Relaxed structures: Ca4ZrPd5

Films of Ca4ZrPd5 were cut with (110) or (101) faces. Each has the bulk's composition, and bare surfaces. Indices refer to the conventional cell of the ordered crystal (P4/mmm). On the cubic axes of the simpler crystal in which Ca and Zr aren't told apart, (110) is of the type {110} and (101) is of the type {510}. The in-plane lattice was held at the bulk's, and all atoms relaxed.

Ca4ZrPd5 (P4/mmm), relaxed in PBEsol:
{"group": "P4/mmm", "cell": {"a": 3.393, "c": 17.752}, "sites": [["Ca", "2g", 0, 0, 0.1972], ["Ca", "2g", 0, 0, 0.399], ["Pd", "1d", 0.5, 0.5, 0.5], ["Pd", "2h", 0.5, 0.5, 0.0807], ["Pd", "2h", 0.5, 0.5, 0.2979], ["Zr", "1a", 0, 0, 0]]}

Ca4ZrPd5 (P4/mmm), relaxed in r2SCAN+D3(BJ)-ATM:
{"group": "P4/mmm", "cell": {"a": 3.413, "c": 17.784}, "sites": [["Ca", "2g", 0, 0, 0.1975], ["Ca", "2g", 0, 0, 0.3991], ["Pd", "1d", 0.5, 0.5, 0.5], ["Pd", "2h", 0.5, 0.5, 0.0812], ["Pd", "2h", 0.5, 0.5, 0.2981], ["Zr", "1a", 0, 0, 0]]}

The (110) surface of Ca4ZrPd5 (P4/mmm), 9.7 Å film, relaxed in r2SCAN:
40
Lattice="17.8927 0 0 0 4.8492 0 0 0 20.2428" pbc="T T F"
Ca 7.147 2.425 6.219
Ca 10.746 2.425 6.219
Ca 3.504 2.425 6.287
Ca 14.389 2.425 6.287
Zr 0 2.425 6.61
Pd 5.354 0 6.723
Pd 8.946 0 6.708
Pd 12.538 0 6.723
Pd 1.479 0 6.792
Pd 16.414 0 6.792
Pd 5.381 2.425 8.605
Pd 8.946 2.425 8.585
Pd 12.512 2.425 8.605
Pd 1.481 2.425 8.846
Pd 16.411 2.425 8.846
Ca 3.594 0 8.935
Ca 14.299 0 8.935
Zr 0 0 8.981
Ca 7.172 0 8.962
Ca 10.72 0 8.962
Zr 0 2.425 11.261
Ca 3.594 2.425 11.308
Ca 7.172 2.425 11.28
Ca 10.72 2.425 11.28
Ca 14.299 2.425 11.308
Pd 1.481 0 11.397
Pd 16.411 0 11.397
Pd 5.381 0 11.638
Pd 12.512 0 11.638
Pd 8.946 0 11.658
Pd 1.479 2.425 13.451
Pd 5.354 2.425 13.52
Pd 8.946 2.425 13.535
Pd 12.538 2.425 13.52
Pd 16.414 2.425 13.451
Zr 0 0 13.633
Ca 3.504 0 13.956
Ca 7.147 0 14.024
Ca 10.746 0 14.024
Ca 14.389 0 13.956

The (110) surface of Ca4ZrPd5 (P4/mmm), 9.7 Å film, relaxed in PBEsol:
40
Lattice="17.7506 0 0 0 4.7985 0 0 0 20.2428" pbc="T T F"
Ca 7.089 2.399 6.25
Ca 10.661 2.399 6.25
Ca 3.472 2.399 6.319
Ca 14.279 2.399 6.319
Zr 0 2.399 6.625
Pd 1.467 0 6.814
Pd 5.315 0 6.773
Pd 8.875 0 6.759
Pd 12.436 0 6.773
Pd 16.283 0 6.814
Pd 5.335 2.399 8.604
Pd 8.875 2.399 8.581
Pd 12.416 2.399 8.604
Pd 1.47 2.399 8.851
Pd 16.281 2.399 8.851
Zr 0 0 8.993
Ca 3.56 0 8.954
Ca 7.114 0 8.988
Ca 10.636 0 8.988
Ca 14.19 0 8.954
Zr 0 2.399 11.25
Ca 3.56 2.399 11.289
Ca 7.114 2.399 11.255
Ca 10.636 2.399 11.255
Ca 14.19 2.399 11.289
Pd 1.47 0 11.391
Pd 16.281 0 11.391
Pd 5.335 0 11.639
Pd 12.416 0 11.639
Pd 8.875 0 11.661
Pd 1.467 2.399 13.429
Pd 16.283 2.399 13.429
Pd 5.315 2.399 13.469
Pd 8.875 2.399 13.483
Pd 12.436 2.399 13.469
Zr 0 0 13.618
Ca 3.472 0 13.924
Ca 14.279 0 13.924
Ca 7.089 0 13.993
Ca 10.661 0 13.993

The (101) surface of Ca4ZrPd5 (P4/mmm), 10.1 Å film, relaxed in r2SCAN:
30
Lattice="18.2183 0 0 0 3.4289 0 0 0 22.513" pbc="T T F"
Pd 0.497 1.714 6.569
Ca 10.199 0 6.887
Pd 4.724 1.714 7.282
Ca 13.841 0 7.445
Ca 2.572 0 8.029
Zr 17.313 0 7.986
Pd 8.817 1.714 8.598
Pd 11.838 1.714 8.679
Ca 6.472 0 8.75
Pd 15.612 1.714 9.332
Pd 0.347 1.714 9.756
Pd 4.101 1.714 10.007
Ca 10.066 0 10.501
Ca 13.402 0 10.862
Zr 16.897 0 11.257
Pd 7.788 1.714 11.257
Ca 2.175 0 11.651
Ca 5.51 0 12.012
Pd 11.476 1.714 12.506
Pd 15.23 1.714 12.757
Pd 18.183 1.714 13.181
Ca 9.105 0 13.763
Pd 3.739 1.714 13.834
Pd 6.76 1.714 13.915
Ca 13.004 0 14.484
Zr 16.482 0 14.527
Ca 1.735 0 15.068
Pd 10.852 1.714 15.231
Ca 5.377 0 15.626
Pd 15.079 1.714 15.944

The (101) surface of Ca4ZrPd5 (P4/mmm), 10.1 Å film, relaxed in PBEsol:
30
Lattice="18.0719 0 0 0 3.3931 0 0 0 22.513" pbc="T T F"
Pd 0.457 1.697 6.606
Ca 10.121 0 6.916
Pd 4.687 1.697 7.318
Ca 13.723 0 7.483
Ca 2.529 0 8.026
Zr 17.146 0 8.018
Pd 8.773 1.697 8.63
Pd 11.74 1.697 8.709
Ca 6.43 0 8.777
Pd 15.464 1.697 9.383
Pd 0.346 1.697 9.758
Pd 4.05 1.697 9.998
Ca 10 0 10.524
Ca 13.291 0 10.877
Zr 16.762 0 11.257
Pd 7.726 1.697 11.257
Ca 2.16 0 11.636
Ca 5.452 0 11.989
Pd 11.401 1.697 12.515
Pd 15.106 1.697 12.755
Pd 18.059 1.697 13.13
Ca 9.022 0 13.736
Pd 3.711 1.697 13.804
Pd 6.679 1.697 13.883
Ca 12.922 0 14.487
Zr 16.377 0 14.495
Ca 1.729 0 15.03
Pd 10.764 1.697 15.195
Ca 5.331 0 15.597
Pd 14.994 1.697 15.907

The (101) surface of Ca4ZrPd5 (P4/mmm), 10.1 Å film, relaxed in r2SCAN+D3(BJ)-ATM:
30
Lattice="18.1094 0 0 0 3.4127 0 0 0 22.513" pbc="T T F"
Pd 0.505 1.706 6.573
Ca 10.135 0 6.882
Pd 4.702 1.706 7.273
Ca 13.761 0 7.44
Ca 2.56 0 8.043
Zr 17.21 0 7.991
Pd 8.762 1.706 8.601
Pd 11.771 1.706 8.688
Ca 6.426 0 8.764
Pd 15.508 1.706 9.341
Pd 0.358 1.706 9.767
Pd 4.074 1.706 10.012
Ca 10.008 0 10.501
Ca 13.32 0 10.855
Zr 16.796 0 11.257
Pd 7.742 1.706 11.257
Ca 2.164 0 11.658
Ca 5.475 0 12.013
Pd 11.41 1.706 12.501
Pd 15.125 1.706 12.746
Pd 18.085 1.706 13.172
Ca 9.057 0 13.749
Pd 3.712 1.706 13.825
Pd 6.722 1.706 13.912
Ca 12.923 0 14.47
Zr 16.383 0 14.522
Ca 1.722 0 15.073
Pd 10.782 1.706 15.24
Ca 5.348 0 15.631
Pd 14.978 1.706 15.94
